Crystal record: Ta2Ti4CN2 (C2)

This crystal was derived from Ta2Nb4CN2 (C2; itself made from Nb2N by substitution) by replacing Nb by Ti.

Method
r2SCAN: meta-GGA DFT, gave the structure
PBEsol: plane-wave DFT, relaxed for itself

Computing times, on virtual CPUs of a shared AMD EPYC server
Method | k-points | One run
r2SCAN | 7×7×6 | 93 s on 1 CPU
PBEsol | 7×7×6 | 59 s on 1 CPU
r2SCAN+SOC | 7×7×6 | 1.8 min on 2 CPUs
HSE06 | 7×7×6 | 1.8 min on 4 CPUs
HSE12s | 7×7×6 | 98 s on 4 CPUs
PBEsol+DMFT (w2dynamics) | 8×8×8 | not given
One run is the wall time to compute the 9-atom cell from scratch, at fixed geometry with those k-points, plus any analysis of its bands, orbitals and charges, which differs between methods. DMFT's k-points and times are for primitive cells, which can have fewer atoms, and one run covers its bands and all the iterations of its loop.

The formation energy's elemental references include diamond-cubic C. The resistivity is only the part that phonons cause in a perfect, ordered crystal, by the Boltzmann equation with harmonic phonons and no thermal expansion. In tests, half of 74 compounds measured 1.1 to 2 times r2SCAN's value, or 1.2 to 2.1 times PBEsol's, in part from their defects. A quarter measured more, carbides often several times as much, and a few about a third less than was computed. Spin-orbit coupling is left out, and can matter with Ta: in tests with Ta, W, Re, Ir and Pt, leaving it out put the resistivity 4 to 36% low. With a mean free path under about 3 nm a real metal's resistivity begins to saturate. That is left out, and may be why PBEsol puts titanium's and vanadium's about 25% high. Vanadium's is 60% high in r2SCAN, which makes its coupling too strong. The mean over directions is the inverse of the mean conductivity, and is near a polycrystal's value.

Structure
data_Ta2Ti4CN2
_symmetry_space_group_name_H-M 'C2'
_symmetry_Int_Tables_number 5
_cell_length_a 5.233
_cell_length_b 9.13
_cell_length_c 4.809
_cell_angle_alpha 90
_cell_angle_beta 90.8
_cell_angle_gamma 90
loop_
_atom_site_label
_atom_site_fract_x
_atom_site_fract_y
_atom_site_fract_z
C1 0 0.665 0.5
N1 0 0.3297 0.5
N2 0 0.0015 0
Ti1 0.1692 0.4993 0.7411
Ti2 0.1677 0.1678 0.7566
Ta1 0.328 0.3348 0.2494

Properties
Formation energy (eV/atom): r2SCAN gives −1.106, PBEsol gives −1.094
Volume per atom (Å³): r2SCAN gives 12.76, PBEsol gives 12.52
Resistivity from phonons at 300 K (mean over directions), in μΩ cm: r2SCAN gives 91.4, PBEsol gives 80.8
Bulk modulus (GPa): PBEsol gives 234

It has no band gap in r2SCAN, and the states at the Fermi level are mainly Ti d and Ta d. It has none in HSE06 or HSE12s either. Dynamical mean-field theory (PBEsol+DMFT in w2dynamics; U = 4.6 eV and J = 0.57 eV on Ti d; a static U of 6 eV on N p) describes the paramagnet at 600 K. Such results depend on U and J, and some true Mott insulators stay metals. The paramagnet is a Fermi liquid. It has a mass enhancement of 1.1 and no large unscreened d moment.

Stability
At 0 K, r2SCAN finds no imaginary vibration in a supercell of 108 atoms.